Computed properties of TaSi3CGe3 (R3m)

This crystal was modelled from SnSi3CGe3 (R3m; itself made from SiGe by substitution) by replacing Sn by Ta.

Method
Structure relaxed by r2SCAN in our DFT code. Relaxed separately: the hybrid HSE06 (our DFT code), the hybrid HSE12s+SOC (our DFT code) and the machine-learned potential MACE-MPA-0.

Computing times, on virtual CPUs of a shared AMD EPYC server
Method | k-points | One run
r2SCAN (our DFT code) | 10×10×10 | 2.9 min on 1 CPU
r2SCAN-L (VASP) | 10×10×10 | not given
r2SCAN+SOC (our DFT code) | 10×10×10 | 3 min on 2 CPUs
HSE06 (our DFT code) | 8×8×8 | 95 s on 8 CPUs
HSE12s+SOC (our DFT code) | 8×8×8 | 6.4 min on 16 CPUs
MACE-MPA-0 | n/a | under 1 s on 1 CPU
One run is the wall time to compute the 8-atom cell from scratch, at fixed geometry with those k-points, plus any analysis of its bands, orbitals and charges, which differs between methods.

The formation energy's elemental references include diamond-cubic C. HSE06 tends to make a metal's bands too wide and its moments too large, so a GGA is often nearer to measurement. HSE12s+SOC tends to make a metal's bands too wide and its moments too large, so a GGA is often nearer to measurement. HSE12s is a refit of the screened hybrid HSE06, with more exact exchange of half the range. The density of states is a broadened average over interpolated bands, and can be 20% or more from the value at the Fermi level itself.

Structure
The crystal is trigonal (R3m). Its primitive cell in POSCAR format:
TaSi3CGe3
1.0
1.8932 3.279 0
-1.8932 3.279 0
0 -2.186 12.1336
C Si Ge Ta
1 3 3 1
Direct
0.8156 0.8156 0.4468
0.0029 0.0029 0.0088
0.7631 0.7631 0.2893
0.2468 0.2468 0.7403
0.0691 0.0691 0.2073
0.5555 0.5555 0.6666
0.3129 0.3129 0.9386
0.4841 0.4841 0.4524

Stability
At 0 K, r2SCAN finds no imaginary vibration at the zone centre. In r2SCAN it is unstable against its elements.

Properties
Formation energy (eV/atom): r2SCAN gives 0.214, HSE06 gives 0.253, MACE-MPA-0 gives 0.174
Volume per atom (Å³): r2SCAN gives 18.83, HSE06 gives 18.92, HSE12s+SOC gives 18.89, MACE-MPA-0 gives 18.98
Bulk modulus (GPa): MACE-MPA-0 gives 103
Density of states at E_F (states/eV per atom): r2SCAN gives 0.37, HSE06 gives 0.17, HSE12s+SOC gives 0.18
Highest phonon at Γ (cm⁻¹): r2SCAN gives 610, MACE-MPA-0 gives 444

It has no band gap in r2SCAN. It has none in HSE06 or HSE12s+SOC either.